Relaxed structures: SiP

One point defect at a time was put into a sheet of SiP: Si vacancy; P-on-Si antisite; P vacancy. The perfect cell has 64 atoms. Its lattice was held, and the atoms relaxed.

A sheet of SiP, relaxed in r2SCAN:
64
Lattice="14.13 0 0 -7.065 12.2369 0 0 0 17.3598" pbc="T T F"
P 0 2.039 6.526
P 3.532 2.039 6.526
P 7.065 2.039 6.526
P 10.597 2.039 6.526
P -1.766 5.099 6.526
P 1.766 5.099 6.526
P 5.299 5.099 6.526
P 8.831 5.099 6.526
P -3.533 8.158 6.526
P 0 8.158 6.526
P 3.532 8.158 6.526
P 7.065 8.158 6.526
P -5.299 11.217 6.526
P -1.766 11.217 6.526
P 1.766 11.217 6.526
P 5.299 11.217 6.526
Si 0 0 7.512
Si 3.532 0 7.512
Si 7.065 0 7.512
Si 10.597 0 7.512
Si -1.766 3.059 7.512
Si 1.766 3.059 7.512
Si 5.299 3.059 7.512
Si 8.831 3.059 7.512
Si -3.532 6.118 7.512
Si 0 6.118 7.512
Si 3.532 6.118 7.512
Si 7.065 6.118 7.512
Si -5.299 9.178 7.512
Si -1.766 9.178 7.512
Si 1.766 9.178 7.512
Si 5.299 9.178 7.512
Si 0 0 9.848
Si 3.532 0 9.848
Si 7.065 0 9.848
Si 10.597 0 9.848
Si -1.766 3.059 9.848
Si 1.766 3.059 9.848
Si 5.299 3.059 9.848
Si 8.831 3.059 9.848
Si -3.532 6.118 9.848
Si 0 6.118 9.848
Si 3.532 6.118 9.848
Si 7.065 6.118 9.848
Si -5.299 9.178 9.848
Si -1.766 9.178 9.848
Si 1.766 9.178 9.848
Si 5.299 9.178 9.848
P 1.766 1.02 10.834
P 5.299 1.02 10.834
P 8.831 1.02 10.834
P 12.364 1.02 10.834
P 0 4.079 10.834
P 3.533 4.079 10.834
P 7.065 4.079 10.834
P 10.597 4.079 10.834
P -1.766 7.138 10.834
P 1.766 7.138 10.834
P 5.299 7.138 10.834
P 8.831 7.138 10.834
P -3.532 10.197 10.834
P 0 10.197 10.834
P 3.533 10.197 10.834
P 7.065 10.197 10.834

A sheet of SiP, relaxed in PBEsol:
64
Lattice="14.0402 0 0 -7.0201 12.1592 0 0 0 17.3598" pbc="T T F"
P 0 2.027 6.504
P 3.51 2.027 6.504
P 7.02 2.027 6.504
P 10.53 2.027 6.504
P -1.755 5.066 6.504
P 1.755 5.066 6.504
P 5.265 5.066 6.504
P 8.775 5.066 6.504
P -3.51 8.106 6.504
P 0 8.106 6.504
P 3.51 8.106 6.504
P 7.02 8.106 6.504
P -5.265 11.146 6.504
P -1.755 11.146 6.504
P 1.755 11.146 6.504
P 5.265 11.146 6.504
Si 0 0 7.514
Si 3.51 0 7.514
Si 7.02 0 7.514
Si 10.53 0 7.514
Si -1.755 3.04 7.514
Si 1.755 3.04 7.514
Si 5.265 3.04 7.514
Si 8.775 3.04 7.514
Si -3.51 6.08 7.514
Si 0 6.08 7.514
Si 3.51 6.08 7.514
Si 7.02 6.08 7.514
Si -5.265 9.119 7.514
Si -1.755 9.119 7.514
Si 1.755 9.119 7.514
Si 5.265 9.119 7.514
Si 0 0 9.846
Si 3.51 0 9.846
Si 7.02 0 9.846
Si 10.53 0 9.846
Si -1.755 3.04 9.846
Si 1.755 3.04 9.846
Si 5.265 3.04 9.846
Si 8.775 3.04 9.846
Si -3.51 6.08 9.846
Si 0 6.08 9.846
Si 3.51 6.08 9.846
Si 7.02 6.08 9.846
Si -5.265 9.119 9.846
Si -1.755 9.119 9.846
Si 1.755 9.119 9.846
Si 5.265 9.119 9.846
P 1.755 1.013 10.856
P 5.265 1.013 10.856
P 8.775 1.013 10.856
P 12.285 1.013 10.856
P 0 4.053 10.856
P 3.51 4.053 10.856
P 7.02 4.053 10.856
P 10.53 4.053 10.856
P -1.755 7.093 10.856
P 1.755 7.093 10.856
P 5.265 7.093 10.856
P 8.775 7.093 10.856
P -3.51 10.133 10.856
P 0 10.133 10.856
P 3.51 10.133 10.856
P 7.02 10.133 10.856

A sheet of SiP, relaxed in r2SCAN+D3(BJ):
64
Lattice="14.0817 0 0 -7.0408 12.1951 0 0 0 17.3598" pbc="T T F"
P 0 2.033 6.526
P 3.52 2.033 6.526
P 7.041 2.033 6.526
P 10.561 2.033 6.526
P -1.76 5.081 6.526
P 1.76 5.081 6.526
P 5.281 5.081 6.526
P 8.801 5.081 6.526
P -3.52 8.13 6.526
P 0 8.13 6.526
P 3.52 8.13 6.526
P 7.041 8.13 6.526
P -5.281 11.179 6.526
P -1.76 11.179 6.526
P 1.76 11.179 6.526
P 5.281 11.179 6.526
Si 0 0 7.514
Si 3.52 0 7.514
Si 7.041 0 7.514
Si 10.561 0 7.514
Si -1.76 3.049 7.514
Si 1.76 3.049 7.514
Si 5.281 3.049 7.514
Si 8.801 3.049 7.514
Si -3.52 6.098 7.514
Si 0 6.098 7.514
Si 3.52 6.098 7.514
Si 7.041 6.098 7.514
Si -5.281 9.146 7.514
Si -1.76 9.146 7.514
Si 1.76 9.146 7.514
Si 5.281 9.146 7.514
Si 0 0 9.846
Si 3.52 0 9.846
Si 7.041 0 9.846
Si 10.561 0 9.846
Si -1.76 3.049 9.846
Si 1.76 3.049 9.846
Si 5.281 3.049 9.846
Si 8.801 3.049 9.846
Si -3.52 6.098 9.846
Si 0 6.098 9.846
Si 3.52 6.098 9.846
Si 7.041 6.098 9.846
Si -5.281 9.146 9.846
Si -1.76 9.146 9.846
Si 1.76 9.146 9.846
Si 5.281 9.146 9.846
P 1.76 1.016 10.834
P 5.281 1.016 10.834
P 8.801 1.016 10.834
P 12.321 1.016 10.834
P 0 4.065 10.834
P 3.52 4.065 10.834
P 7.041 4.065 10.834
P 10.561 4.065 10.834
P -1.76 7.114 10.834
P 1.76 7.114 10.834
P 5.281 7.114 10.834
P 8.801 7.114 10.834
P -3.52 10.163 10.834
P 0 10.163 10.834
P 3.52 10.163 10.834
P 7.041 10.163 10.834

A neutral Si vacancy in a sheet of SiP, 64-atom cell, relaxed in r2SCAN:
63
Lattice="14.13 0 0 -7.065 12.2369 0 0 0 17.3598" pbc="T T F"
P 7.065 2.046 6.522
P -1.762 5.102 6.495
P 1.762 5.102 6.495
P 5.304 5.096 6.522
P 8.826 5.096 6.522
P -3.527 8.16 6.495
P 0 8.158 6.475
P 3.527 8.16 6.495
P -1.765 11.212 6.495
P 1.765 11.212 6.495
P 3.533 2.04 6.551
P 10.597 2.04 6.551
P 7.065 8.157 6.551
P 0 1.798 6.962
P -5.508 11.338 6.962
P 5.508 11.338 6.962
Si 7.065 0 7.486
Si -1.749 3.071 7.492
Si 1.749 3.071 7.492
Si 5.299 3.059 7.511
Si 8.831 3.059 7.511
Si -3.532 6.119 7.486
Si 0 6.126 7.472
Si 3.532 6.119 7.486
Si 7.065 6.118 7.511
Si -5.28 9.187 7.492
Si -1.759 9.174 7.472
Si 1.759 9.174 7.472
Si 5.28 9.187 7.492
Si -3.531 12.216 7.492
Si 3.531 12.216 7.492
Si 0 0 8.647
Si 3.535 0.02 9.831
Si 7.065 0 9.838
Si 10.595 0.02 9.831
Si 1.785 3.052 9.831
Si 12.345 3.052 9.831
Si -3.533 6.118 9.838
Si 0 6.119 9.814
Si 3.533 6.118 9.838
Si -1.766 9.177 9.814
Si 1.766 9.177 9.814
Si 5.315 9.165 9.831
Si 8.815 9.165 9.831
Si 5.305 3.063 9.853
Si 8.825 3.063 9.853
Si 7.065 6.111 9.853
P 1.554 0.897 10.344
P 12.576 0.897 10.344
P 7.065 10.442 10.344
P 5.299 1.025 10.83
P 8.831 1.025 10.83
P 0 4.08 10.775
P 3.537 4.077 10.83
P 7.065 4.079 10.85
P 10.593 4.077 10.83
P -1.761 7.141 10.803
P 1.761 7.141 10.803
P 5.303 7.135 10.83
P 8.827 7.135 10.83
P -3.532 10.197 10.775
P 0 10.191 10.803
P 3.532 10.197 10.775

A neutral Si vacancy in a sheet of SiP, 64-atom cell, relaxed in PBEsol:
63
Lattice="14.0402 0 0 -7.0201 12.1592 0 0 0 17.3598" pbc="T T F"
P 0 8.106 6.442
P 3.515 2.029 6.534
P 7.02 2.034 6.5
P 10.525 2.029 6.534
P -1.751 5.071 6.469
P 1.751 5.071 6.469
P 5.272 5.063 6.5
P 8.769 5.063 6.5
P -3.504 8.107 6.469
P 3.504 8.107 6.469
P 7.02 8.101 6.534
P -1.753 11.141 6.469
P 1.753 11.141 6.469
P 0 1.756 6.958
P -5.499 11.281 6.958
P 5.499 11.281 6.958
Si 7.02 0.001 7.489
Si 5.269 3.042 7.518
Si 8.771 3.042 7.518
Si -1.738 3.052 7.492
Si 1.738 3.052 7.492
Si -3.511 6.079 7.489
Si 0 6.09 7.47
Si 3.511 6.079 7.489
Si 7.02 6.075 7.518
Si -5.246 9.129 7.492
Si -1.746 9.114 7.47
Si 1.746 9.114 7.47
Si 5.246 9.129 7.492
Si -3.509 12.138 7.492
Si 3.509 12.138 7.492
Si 0 0 8.646
Si 3.513 0.02 9.831
Si 7.02 -0.001 9.836
Si 10.527 0.02 9.831
Si 1.774 3.032 9.831
Si 12.266 3.032 9.831
Si -3.509 6.08 9.836
Si 0 6.085 9.807
Si 3.509 6.08 9.836
Si -1.751 9.117 9.807
Si 1.751 9.117 9.807
Si 5.281 9.107 9.831
Si 8.759 9.107 9.831
Si 5.274 3.045 9.856
Si 8.766 3.045 9.856
Si 7.02 6.069 9.856
P 1.517 0.876 10.345
P 12.523 0.876 10.345
P 7.02 10.408 10.345
P 0 4.059 10.792
P -1.748 7.097 10.825
P 1.748 7.097 10.825
P -3.505 10.13 10.792
P 0 10.125 10.825
P 3.505 10.13 10.792
P 5.267 1.018 10.856
P 8.773 1.018 10.856
P 3.515 4.052 10.856
P 7.02 4.053 10.884
P 10.525 4.052 10.856
P 5.269 7.089 10.856
P 8.772 7.089 10.856

A neutral Si vacancy in a sheet of SiP, 64-atom cell, relaxed in r2SCAN+D3(BJ):
63
Lattice="14.0817 0 0 -7.0408 12.1951 0 0 0 17.3598" pbc="T T F"
P 7.041 2.039 6.522
P -1.756 5.085 6.494
P 1.756 5.085 6.494
P 5.286 5.078 6.522
P 8.796 5.078 6.522
P -3.515 8.132 6.494
P 0 8.13 6.474
P 3.515 8.132 6.494
P -1.76 11.173 6.494
P 1.76 11.173 6.494
P 3.521 2.033 6.551
P 10.56 2.033 6.551
P 7.041 8.129 6.551
P 0 1.787 6.967
P -5.493 11.301 6.967
P 5.493 11.301 6.967
Si 7.041 0 7.489
Si 5.281 3.049 7.514
Si 8.8 3.049 7.514
Si -1.744 3.061 7.494
Si 1.744 3.061 7.494
Si -3.52 6.098 7.489
Si 0 6.105 7.474
Si 3.52 6.098 7.489
Si 7.041 6.097 7.514
Si -1.753 9.142 7.474
Si 1.753 9.142 7.474
Si -5.262 9.154 7.494
Si 5.262 9.154 7.494
Si -3.518 12.175 7.494
Si 3.518 12.175 7.494
Si 0 0 8.651
Si 3.524 0.02 9.829
Si 7.041 0 9.836
Si 10.558 0.02 9.829
Si 1.779 3.042 9.829
Si 12.302 3.042 9.829
Si 5.287 3.053 9.85
Si 8.794 3.053 9.85
Si -3.52 6.098 9.836
Si 0 6.098 9.811
Si 3.52 6.098 9.836
Si 7.041 6.09 9.85
Si -1.759 9.146 9.811
Si 1.759 9.146 9.811
Si 5.296 9.133 9.829
Si 8.785 9.133 9.829
P 1.545 0.892 10.344
P 12.536 0.892 10.344
P 7.041 10.411 10.344
P 5.281 1.022 10.83
P 8.801 1.022 10.83
P 0 4.066 10.774
P 3.525 4.063 10.83
P 7.041 4.065 10.85
P 10.556 4.063 10.83
P -1.755 7.117 10.803
P 1.755 7.117 10.803
P 5.285 7.111 10.83
P 8.797 7.111 10.83
P -3.519 10.162 10.774
P 0 10.156 10.803
P 3.519 10.162 10.774

A neutral P-on-Si antisite in a sheet of SiP, 64-atom cell, relaxed in r2SCAN:
64
Lattice="14.13 0 0 -7.065 12.2369 0 0 0 17.3598" pbc="T T F"
P 0 2.038 6.546
P 3.537 2.042 6.523
P 7.065 2.038 6.532
P 10.593 2.042 6.523
P -1.767 5.104 6.527
P 1.767 5.104 6.527
P 5.298 5.099 6.532
P 8.832 5.099 6.532
P -3.528 8.154 6.527
P 0 8.158 6.532
P 3.528 8.154 6.527
P 7.065 8.153 6.523
P -5.3 11.218 6.546
P -1.761 11.215 6.527
P 1.761 11.215 6.527
P 5.3 11.218 6.546
Si 0 0 7.489
Si 3.542 0.004 7.508
Si 7.065 0.001 7.522
Si 10.588 0.004 7.508
Si 1.775 3.066 7.508
Si 5.302 3.061 7.517
Si 8.828 3.061 7.517
Si 12.355 3.066 7.508
Si -3.534 6.118 7.522
Si 0 6.119 7.519
Si 3.534 6.118 7.522
Si 7.065 6.115 7.517
Si -1.766 9.178 7.519
Si 1.766 9.178 7.519
Si 5.298 9.167 7.508
Si 8.832 9.167 7.508
P 0 0 9.811
Si -1.763 3.064 9.837
Si 1.763 3.064 9.837
Si -5.293 9.178 9.837
Si 5.293 9.178 9.837
Si -3.53 12.231 9.837
Si 3.53 12.231 9.837
Si 7.065 0 9.863
Si 5.294 3.056 9.854
Si 8.836 3.056 9.854
Si -3.532 6.119 9.863
Si 0 6.123 9.855
Si 3.532 6.119 9.863
Si 7.065 6.124 9.854
Si -1.762 9.175 9.855
Si 1.762 9.175 9.855
P 1.753 1.012 10.796
P 5.282 1.019 10.839
P 8.848 1.019 10.839
P 12.377 1.012 10.796
P 0 4.077 10.825
P 3.523 4.065 10.839
P 7.065 4.079 10.834
P 10.607 4.065 10.839
P -1.764 7.139 10.841
P 1.764 7.139 10.841
P 5.306 7.153 10.839
P 8.824 7.153 10.839
P -3.534 10.198 10.825
P 0 10.195 10.841
P 3.534 10.198 10.825
P 7.065 10.213 10.796

A neutral P-on-Si antisite in a sheet of SiP, 64-atom cell, relaxed in PBEsol:
64
Lattice="14.0402 0 0 -7.0201 12.1592 0 0 0 17.3598" pbc="T T F"
P 0 2.028 6.529
P 3.516 2.03 6.502
P 7.02 2.024 6.511
P 10.524 2.03 6.502
P -1.758 5.075 6.508
P 1.757 5.075 6.508
P 5.263 5.068 6.511
P 8.778 5.068 6.511
P -3.504 8.1 6.508
P 0 8.106 6.514
P 3.504 8.1 6.508
P 7.02 8.099 6.502
P -5.264 11.145 6.529
P -1.746 11.144 6.508
P 1.746 11.144 6.508
P 5.264 11.145 6.529
Si 0 0 7.486
Si 3.524 0.006 7.508
Si 7.02 0.003 7.527
Si 10.517 0.006 7.508
Si 1.767 3.049 7.508
Si 5.269 3.042 7.518
Si 8.771 3.042 7.518
Si 12.273 3.049 7.508
Si 0 6.08 7.523
Si 3.513 6.078 7.527
Si 7.02 6.075 7.518
Si 10.528 6.078 7.527
Si -1.754 9.119 7.523
Si 1.754 9.119 7.523
Si 5.263 9.105 7.508
Si 8.777 9.105 7.508
P 0 0 9.797
Si 5.263 3.039 9.849
Si 8.777 3.039 9.849
Si -1.747 3.051 9.833
Si 1.747 3.051 9.833
Si 7.02 6.081 9.849
Si -5.251 9.12 9.833
Si 5.251 9.12 9.833
Si -3.504 12.147 9.833
Si 3.504 12.147 9.833
Si 7.02 0.001 9.863
Si -3.511 6.079 9.863
Si 0 6.084 9.855
Si 3.511 6.079 9.863
Si -1.751 9.117 9.855
Si 1.751 9.117 9.855
P 1.728 0.998 10.803
P 12.312 0.998 10.803
P 7.02 10.164 10.803
P 5.247 1.016 10.862
P 8.793 1.016 10.862
P 3.504 4.036 10.862
P 10.537 4.036 10.862
P 0 4.053 10.852
P 7.02 4.053 10.856
P -1.753 7.094 10.864
P 1.753 7.094 10.864
P 5.276 7.107 10.862
P 8.764 7.107 10.862
P -3.51 10.133 10.852
P 0 10.13 10.864
P 3.51 10.133 10.852

A neutral P-on-Si antisite in a sheet of SiP, 64-atom cell, relaxed in r2SCAN+D3(BJ):
64
Lattice="14.0817 0 0 -7.0408 12.1951 0 0 0 17.3598" pbc="T T F"
P 0 2.031 6.546
P 3.525 2.035 6.524
P 7.041 2.031 6.532
P 10.557 2.035 6.524
P -1.761 5.087 6.527
P 1.761 5.087 6.527
P 5.28 5.082 6.532
P 8.802 5.082 6.532
P -3.516 8.126 6.527
P 0 8.13 6.533
P 3.516 8.126 6.527
P 7.041 8.125 6.524
P -5.282 11.179 6.546
P -1.755 11.177 6.527
P 1.755 11.177 6.527
P 5.282 11.179 6.546
Si 0 0 7.49
Si 3.53 0.003 7.511
Si 7.041 0.001 7.524
Si 10.552 0.003 7.511
Si 1.768 3.055 7.511
Si 5.284 3.051 7.52
Si 8.798 3.051 7.52
Si 12.314 3.055 7.511
Si -3.521 6.097 7.524
Si 0 6.097 7.522
Si 3.521 6.097 7.524
Si 7.041 6.094 7.52
Si -1.76 9.146 7.522
Si 1.76 9.146 7.522
Si 5.279 9.136 7.511
Si 8.803 9.136 7.511
P 0 0 9.806
Si -1.756 3.054 9.835
Si 1.756 3.054 9.835
Si -5.274 9.148 9.835
Si 5.274 9.148 9.835
Si -3.518 12.189 9.835
Si 3.518 12.189 9.835
Si 7.041 0 9.86
Si 5.276 3.046 9.852
Si 8.806 3.046 9.852
Si -3.52 6.098 9.86
Si 0 6.102 9.853
Si 3.52 6.098 9.86
Si 7.041 6.103 9.852
Si -1.757 9.144 9.853
Si 1.757 9.144 9.853
P 1.746 1.008 10.794
P 5.263 1.015 10.839
P 8.818 1.015 10.839
P 12.335 1.008 10.794
P 0 4.063 10.826
P 3.511 4.051 10.839
P 7.041 4.065 10.835
P 10.571 4.051 10.839
P -1.758 7.115 10.84
P 1.758 7.115 10.84
P 5.288 7.129 10.839
P 8.794 7.129 10.839
P -3.522 10.163 10.826
P 0 10.16 10.84
P 3.522 10.163 10.826
P 7.041 10.179 10.794

A neutral P vacancy in a sheet of SiP, 64-atom cell, relaxed in r2SCAN:
63
Lattice="14.13 0 0 -7.065 12.2369 0 0 0 17.3598" pbc="T T F"
P -0.024 2.061 6.412
P -5.296 11.191 6.412
P 3.515 2.033 6.494
P 7.055 2.034 6.53
P 10.587 2.044 6.537
P -1.764 5.119 6.511
P 1.773 5.122 6.548
P 5.286 5.098 6.53
P 8.825 5.099 6.535
P -3.517 8.155 6.511
P 0.027 8.177 6.538
P 7.061 8.152 6.537
P -1.745 11.216 6.548
P 3.556 8.179 6.583
P 1.793 11.233 6.583
P 5.349 11.249 6.636
Si 1.725 3.043 7.447
Si -3.57 12.215 7.447
Si 7.071 0.011 7.546
Si 0.103 0.063 7.482
Si 5.275 3.049 7.501
Si -1.759 3.071 7.482
Si 8.817 3.06 7.522
Si -3.532 6.122 7.508
Si -0.004 6.134 7.515
Si 3.542 6.124 7.546
Si 7.055 6.111 7.522
Si -5.288 9.183 7.482
Si -1.758 9.172 7.515
Si 10.621 0.029 7.567
Si 1.783 9.191 7.556
Si 5.333 9.189 7.567
Si 0.422 0.247 9.808
Si 1.597 2.945 9.786
Si 5.227 3.021 9.83
Si 12.352 3.075 9.824
Si 10.588 6.116 9.845
Si 8.836 9.166 9.824
Si -3.719 12.152 9.786
Si 10.676 0.029 9.898
Si 8.793 3.051 9.857
Si -0.004 6.141 9.855
Si 3.508 6.093 9.884
Si 7.036 6.095 9.857
Si -1.752 9.168 9.855
Si 1.792 9.196 9.89
Si 5.36 9.237 9.898
Si -0.037 12.233 9.884
P 5.139 0.977 10.785
P 12.55 1.05 10.78
P 3.413 3.967 10.785
P 7 4.045 10.832
P -0.034 4.09 10.823
P 10.574 4.069 10.819
P 8.808 7.128 10.819
P -3.543 10.168 10.823
P 7.181 10.349 10.78
P 8.835 1.025 10.859
P -1.779 7.134 10.85
P 1.76 7.144 10.861
P 5.302 7.144 10.859
P -0.002 10.194 10.861
P 3.571 10.223 10.869

A neutral P vacancy in a sheet of SiP, 64-atom cell, relaxed in PBEsol:
63
Lattice="14.0402 0 0 -7.0201 12.1592 0 0 0 17.3598" pbc="T T F"
P -0.029 2.047 6.375
P -5.265 11.115 6.375
P 3.489 2.018 6.473
P 7.009 2.019 6.506
P 10.518 2.031 6.518
P -1.753 5.088 6.486
P 1.763 5.091 6.537
P 5.25 5.066 6.506
P 8.768 5.066 6.515
P -3.493 8.102 6.486
P 0.03 8.127 6.517
P 7.015 8.098 6.518
P -1.732 11.146 6.537
P 3.537 8.13 6.565
P 1.786 11.162 6.565
P 5.327 11.185 6.642
Si 1.705 3.017 7.444
Si -3.558 12.132 7.444
Si 0.125 0.076 7.49
Si 5.24 3.029 7.499
Si 8.757 3.04 7.524
Si -1.745 3.052 7.479
Si -3.509 6.084 7.51
Si -0.007 6.097 7.518
Si 7.008 6.069 7.524
Si -5.252 9.127 7.479
Si -1.746 9.11 7.518
Si 7.03 0.012 7.553
Si 10.554 0.033 7.579
Si 3.522 6.087 7.553
Si 1.773 9.133 7.562
Si 5.303 9.129 7.579
Si 0.511 0.298 9.806
Si 1.565 2.882 9.783
Si 5.188 2.999 9.824
Si 12.272 3.055 9.817
Si 10.519 6.077 9.843
Si 8.779 9.106 9.817
Si -3.744 12.079 9.783
Si 10.617 0.033 9.903
Si 8.729 3.029 9.856
Si 3.483 6.05 9.887
Si -0.004 6.103 9.853
Si 6.985 6.051 9.856
Si -1.74 9.109 9.853
Si 1.784 9.14 9.891
Si 5.334 9.183 9.903
Si -0.043 12.156 9.887
P 5.081 0.964 10.794
P 12.502 1.04 10.784
P 3.373 3.923 10.794
P 10.503 4.039 10.838
P -0.037 4.062 10.846
P 8.746 7.081 10.838
P -3.524 10.102 10.846
P 7.149 10.312 10.784
P 8.777 1.02 10.886
P 6.946 4.014 10.857
P -1.772 7.087 10.877
P 1.747 7.098 10.885
P 5.269 7.097 10.886
P -0.002 10.128 10.885
P 3.552 10.16 10.894

A neutral P vacancy in a sheet of SiP, 64-atom cell, relaxed in r2SCAN+D3(BJ):
63
Lattice="14.0817 0 0 -7.0408 12.1951 0 0 0 17.3598" pbc="T T F"
P -0.02 2.054 6.424
P -5.275 11.156 6.424
P 3.508 2.029 6.495
P 7.033 2.028 6.531
P 10.552 2.037 6.536
P -1.757 5.1 6.513
P 1.767 5.105 6.54
P 5.27 5.082 6.531
P 8.796 5.082 6.534
P -3.506 8.129 6.513
P 0.024 8.148 6.537
P 7.037 8.125 6.536
P -1.739 11.178 6.54
P 3.542 8.148 6.579
P 1.783 11.193 6.579
P 5.32 11.205 6.619
Si 7.045 0.01 7.545
Si 0.088 0.055 7.479
Si 1.727 3.038 7.455
Si 5.261 3.041 7.504
Si -1.753 3.06 7.487
Si 8.789 3.05 7.523
Si -3.519 6.102 7.511
Si -0.001 6.112 7.516
Si 3.528 6.102 7.545
Si 7.033 6.091 7.523
Si -1.752 9.143 7.516
Si -5.27 9.152 7.487
Si -3.549 12.177 7.455
Si 10.582 0.026 7.564
Si 1.775 9.158 7.554
Si 5.311 9.156 7.564
Si 0.342 0.201 9.81
Si 1.616 2.955 9.792
Si 5.219 3.017 9.831
Si -1.77 3.065 9.823
Si 10.554 6.097 9.843
Si -5.275 9.135 9.823
Si -3.676 12.122 9.792
Si 10.628 0.025 9.891
Si 8.768 3.042 9.853
Si -0.003 6.118 9.851
Si 3.498 6.075 9.88
Si 7.016 6.078 9.853
Si -1.747 9.138 9.851
Si 1.782 9.162 9.884
Si 5.333 9.197 9.891
Si -0.034 12.193 9.88
P 5.14 0.982 10.796
P 12.482 1.045 10.79
P 3.418 3.965 10.796
P 6.985 4.037 10.832
P -0.028 4.075 10.824
P 10.541 4.058 10.82
P -1.771 7.111 10.847
P 8.782 7.105 10.82
P -3.529 10.138 10.824
P 7.143 10.293 10.79
P 8.804 1.022 10.855
P 1.754 7.118 10.859
P 5.284 7.119 10.855
P -0.002 10.161 10.859
P 3.554 10.185 10.867
